Relaxed structures: Y2PtTe

The outermost plane of Pt on both faces of a (11-20) film of Y2PtTe was replaced by Pd, Sn or Ir. The film has 20 atoms in its cell. They relaxed, at the in-plane lattice that an earlier step gave it.

A (11-20) film of Y2PtTe, about 10 Å thick (on the ordered crystal's own axes), relaxed in PBEsol:
20
Lattice="7.5819 0 0 -2.2056 6.7308 0 0 0 21.1786" pbc="T T F"
Te 3.791 0 6.277
Pt -1.103 3.365 6.502
Y 1.148 1.6 6.748
Y 4.228 5.131 6.748
Y 5.394 1.744 8.436
Y -0.018 4.987 8.436
Pt 0 0 8.533
Te 2.688 3.365 8.587
Te 3.791 0 10.589
Y 1.081 1.561 10.589
Pt -1.103 3.365 10.589
Y 4.296 5.17 10.589
Pt 0 0 12.645
Te 2.688 3.365 12.592
Y 5.394 1.744 12.742
Y -0.018 4.987 12.742
Y 1.148 1.6 14.43
Y 4.228 5.131 14.43
Pt -1.103 3.365 14.677
Te 3.791 0 14.901

A (11-20) film of Y2PtTe, about 10 Å thick (on the ordered crystal's own axes), with Pd for the outermost Pt, relaxed in PBEsol:
20
Lattice="7.5819 0 0 -2.2056 6.7308 0 0 0 21.6247" pbc="T T F"
Te 3.791 0 6.501
Pd -1.103 3.365 6.692
Y 1.175 1.577 6.978
Y 4.201 5.154 6.978
Y 5.392 1.736 8.676
Y -0.016 4.995 8.676
Pt 0 0 8.756
Te 2.688 3.365 8.81
Te 3.791 0 10.812
Y 1.081 1.565 10.812
Pt -1.103 3.365 10.812
Y 4.295 5.166 10.812
Te 2.688 3.365 12.814
Pt 0 0 12.869
Y 5.392 1.736 12.949
Y -0.016 4.995 12.949
Y 1.175 1.577 14.647
Y 4.201 5.154 14.647
Pd -1.103 3.365 14.932
Te 3.791 0 15.124

A (11-20) film of Y2PtTe, about 10 Å thick (on the ordered crystal's own axes), with Sn for the outermost Pt, relaxed in PBEsol:
20
Lattice="7.5819 0 0 -2.2056 6.7308 0 0 0 21.6247" pbc="T T F"
Sn -1.103 3.365 6.371
Te 3.791 0 6.527
Y 1.227 1.49 6.965
Y 4.149 5.241 6.965
Y 5.333 1.691 8.746
Te 2.688 3.365 8.75
Y 0.043 5.039 8.746
Pt 0 0 8.853
Te 3.791 0 10.812
Y 1.128 1.669 10.812
Pt -1.103 3.365 10.812
Y 4.249 5.062 10.812
Pt 0 0 12.772
Y 5.333 1.691 12.878
Te 2.688 3.365 12.875
Y 0.043 5.039 12.878
Y 1.227 1.49 14.66
Y 4.149 5.241 14.66
Te 3.791 0 15.097
Sn -1.103 3.365 15.253

A (11-20) film of Y2PtTe, about 10 Å thick (on the ordered crystal's own axes), with Ir for the outermost Pt, relaxed in PBEsol:
20
Lattice="7.5819 0 0 -2.2056 6.7308 0 0 0 21.6247" pbc="T T F"
Te 3.791 0 6.491
Ir -1.103 3.365 6.717
Y 1.071 1.684 6.966
Y 4.305 5.047 6.966
Y 5.387 1.775 8.586
Y -0.011 4.956 8.586
Pt 0 0 8.759
Te 2.688 3.365 8.834
Te 3.791 0 10.812
Y 1.081 1.536 10.812
Pt -1.103 3.365 10.812
Y 4.296 5.195 10.812
Te 2.688 3.365 12.791
Pt 0 0 12.866
Y 5.387 1.775 13.039
Y -0.011 4.956 13.039
Y 1.071 1.684 14.658
Y 4.305 5.047 14.658
Ir -1.103 3.365 14.908
Te 3.791 0 15.133
